Relaxed structures: LaSc2SbO6

In LaSc2SbO6, every Sc atom was replaced by Fe or Lu. Each began in the structure of LaSc2SbO6, and the atoms and the lattice relaxed within its symmetry.

LaFe2SbO6 (R32), held on the lattice of LaSc2SbO6, spin-polarized, relaxed in PBE (VASP):
{"group": "R32", "cell": {"a": 5.757, "c": 13.967}, "sites": [["Fe", "6c", 0, 0, 0.2531], ["La", "3a", 0, 0, 0], ["O", "9d", 0, 0.4185, 0], ["O", "9e", 0, 0.603, 0.5], ["Sb", "3b", 0, 0, 0.5]]}
